Relaxed structures: K2PtTe2

One point defect at a time was put into K2PtTe2: K vacancy; Pt vacancy. The perfect cell has 35 atoms. Its lattice was held, and the atoms relaxed.

A neutral K vacancy in K2PtTe2 (C2/m), 35-atom cell, relaxed in r2SCAN:
{"group": "C2", "cell": {"a": 21.46, "b": 10.311, "c": 11.26, "beta": 113.35}, "sites": [["K", "2a", 0, 0.3063, 0], ["K", "4c", 0.0708, 0.7927, 0.4239], ["K", "4c", 0.0727, 0.2032, 0.4289], ["K", "4c", 0.1297, 0.7079, 0.8699], ["K", "4c", 0.1423, 0.296, 0.858], ["K", "4c", 0.2116, 0.7932, 0.2816], ["K", "4c", 0.2177, 0.2025, 0.2833], ["Pt", "2b", 0, 0.4953, 0.5], ["Pt", "4c", 0.0715, 0.0074, 0.9279], ["Pt", "4c", 0.1446, 0.4967, 0.3624], ["Pt", "4c", 0.2128, 0.9984, 0.781], ["Te", "4c", 0.0107, 0.4967, 0.2739], ["Te", "4c", 0.062, 0.0046, 0.1541], ["Te", "4c", 0.0785, 0.0011, 0.6976], ["Te", "4c", 0.1344, 0.4985, 0.59], ["Te", "4c", 0.1534, 0.4967, 0.1345], ["Te", "4c", 0.2065, 0.0022, 0.0113], ["Te", "4c", 0.2212, 0.9979, 0.5522]]}

A neutral K vacancy in K2PtTe2 (C2/m), 35-atom cell, relaxed in PBEsol:
{"group": "C2", "cell": {"a": 21.308, "b": 10.276, "c": 11.123, "beta": 114.19}, "sites": [["K", "2a", 0, 0.3039, 0], ["K", "4c", 0.0708, 0.7913, 0.4236], ["K", "4c", 0.0726, 0.2047, 0.4288], ["K", "4c", 0.1303, 0.7092, 0.8694], ["K", "4c", 0.1422, 0.2945, 0.8578], ["K", "4c", 0.2115, 0.792, 0.2814], ["K", "4c", 0.2175, 0.2039, 0.2831], ["Pt", "2b", 0, 0.4952, 0.5], ["Pt", "4c", 0.0717, 0.008, 0.928], ["Pt", "4c", 0.1448, 0.4972, 0.3628], ["Pt", "4c", 0.2125, 0.9986, 0.7804], ["Te", "4c", 0.01, 0.497, 0.2723], ["Te", "4c", 0.0627, 0.0044, 0.1557], ["Te", "4c", 0.0777, 0.0008, 0.6959], ["Te", "4c", 0.1351, 0.4985, 0.5917], ["Te", "4c", 0.1528, 0.497, 0.1333], ["Te", "4c", 0.2072, 0.0021, 0.0125], ["Te", "4c", 0.2203, 0.9978, 0.5502]]}

A neutral Pt vacancy in K2PtTe2 (C2/m), 35-atom cell, relaxed in r2SCAN:
{"group": "C2/m", "cell": {"a": 21.46, "b": 10.311, "c": 11.26, "beta": 113.35}, "sites": [["K", "4g", 0, 0.2071, 0], ["K", "8j", 0.0725, 0.2883, 0.4304], ["K", "8j", 0.1438, 0.2066, 0.8596], ["K", "8j", 0.2104, 0.295, 0.2791], ["Pt", "4i", 0.0732, 0.5, 0.9285], ["Pt", "4i", 0.1346, 0, 0.3633], ["Pt", "4i", 0.2172, 0.5, 0.78], ["Te", "4i", 0.002, 0, 0.251], ["Te", "4i", 0.0617, 0.5, 0.1569], ["Te", "4i", 0.0813, 0.5, 0.6978], ["Te", "4i", 0.1476, 0, 0.6035], ["Te", "4i", 0.1486, 0, 0.1347], ["Te", "4i", 0.2081, 0.5, 0.01], ["Te", "4i", 0.2283, 0.5, 0.5534]]}

A neutral Pt vacancy in K2PtTe2 (C2/m), 35-atom cell, relaxed in PBEsol:
{"group": "C2/m", "cell": {"a": 21.308, "b": 10.276, "c": 11.123, "beta": 114.19}, "sites": [["K", "4g", 0, 0.2071, 0], ["K", "8j", 0.073, 0.2871, 0.4318], ["K", "8j", 0.1445, 0.2084, 0.8597], ["K", "8j", 0.2093, 0.2936, 0.278], ["Pt", "4i", 0.0742, 0.5, 0.9306], ["Pt", "4i", 0.1325, 0, 0.3594], ["Pt", "4i", 0.2181, 0.5, 0.7815], ["Te", "4i", 0.0015, 0, 0.7492], ["Te", "4i", 0.0615, 0.5, 0.1588], ["Te", "4i", 0.0815, 0.5, 0.6981], ["Te", "4i", 0.1468, 0, 0.1312], ["Te", "4i", 0.1498, 0, 0.6046], ["Te", "4i", 0.2096, 0.5, 0.0131], ["Te", "4i", 0.2298, 0.5, 0.5536]]}
